Relaxed structures: InGa3SeS3

In InGa3SeS3, a fraction x of the Se atoms was replaced by Te. Every composition used one cell of 24 atoms with 3 of these sites, and the atoms and the lattice relaxed.

InGa3TeS3 (P3m1), relaxed in PBE+D3(BJ):
{"group": "P3m1", "cell": {"a": 3.789, "c": 16.015}, "sites": [["Ga", "1b", "1/3", "2/3", 0.6682], ["Ga", "1b", "1/3", "2/3", 0.8214], ["Ga", "1c", "2/3", "1/3", 0.1761], ["In", "1c", "2/3", "1/3", 0.339], ["S", "1b", "1/3", "2/3", 0.4165], ["S", "1c", "2/3", "1/3", 0.607], ["S", "1c", "2/3", "1/3", 0.8839], ["Te", "1b", "1/3", "2/3", 0.0879]]}
